RbKLiRhH6 (P3m1)

This crystal was built from K2NaRhH6 (P-3m1) by replacing 50% of the K by Rb in an ordered pattern, then replacing Na by Li.

The geometry is from r2SCAN (our DFT code, 500 eV cutoff) under symmetry constraints. Single-point runs followed with the hybrid HSE06 (our DFT code). Values from PBEsol (our DFT code) and r2SCAN+D3(BJ)-ATM+SOC (our DFT code) follow a separate relaxation.

Computing times, on virtual CPUs of a shared AMD EPYC server
Method | k-points | One run
r2SCAN (our DFT code) | 5×5×4 | 26 s on 1 CPU
PBEsol (our DFT code) | 5×5×4 | 15 s on 1 CPU
r2SCAN+D3(BJ)-ATM+SOC (our DFT code) | 5×5×4 | 46 s on 1 CPU
TASK (GPAW) | 5×5×4 | not given
HSE06 (our DFT code) | 3×3×3 | 27 s on 1 CPU
HISS+SOC (our DFT code) | 3×3×3 | 1.7 min on 2 CPUs
PBEsol+DMFT (w2dynamics) | 8×6×6 | not given
One run is the wall time to compute the 10-atom cell from scratch, at fixed geometry with those k-points, plus any analysis of its bands, orbitals and charges, which differs between methods. DMFT's k-points and times are for primitive cells, which can have fewer atoms, and one run covers its bands and all the iterations of its loop.

The crystal is trigonal (P3m1). Its primitive cell in extended XYZ format, in Å:
10
Lattice="5.8434 0 0 -2.9217 5.0606 0 0 0 4.9002" pbc="T T T"
H -1.742 4.38 3.461
H 4.673 0.676 1.513
H 0 1.362 3.461
H 2.922 3.709 1.513
H 1.742 4.38 3.461
H 1.17 0.676 1.513
Li 0 0 0.035
Rb 0 3.374 1.179
K 2.922 1.687 3.424
Rh 0 0 2.492

At 0 K, r2SCAN finds no imaginary vibration at the zone centre.

Property | r2SCAN | HSE06 | PBEsol | r2SCAN+D3(BJ)-ATM+SOC
Band gap (eV) | 3.55 | 4.59 | 3.13 | 3.51
Formation energy (eV/atom) | −0.474 | n/a | −0.434 | −0.489
Volume per atom (Å³) | 14.49 | n/a | 14.27 | 14.06
Mean static permittivity | 6.9 | n/a | 7.5 | n/a
Bulk modulus (GPa) | n/a | n/a | 17 | n/a
Harmonic-mean electron mass (m_e) | 0.927 | n/a | 0.913 | 0.952
Long-wavelength refractive index | 1.72 | n/a | 1.79 | n/a
Shear modulus (GPa) | n/a | n/a | 11 | n/a

In r2SCAN the valence edge is mainly Rh d. Dynamical mean-field theory (PBEsol+DMFT in w2dynamics; U = 4.5 eV and J = 0.67 eV on Rh d) describes the paramagnet at 600 K. Such results depend on U and J, and a gap is typically 0.6 eV off. The paramagnet is an insulator, whose states are 55% Rh d just below the gap and 22% just above. It has a gap of about 3.4 eV and no large unscreened d moment.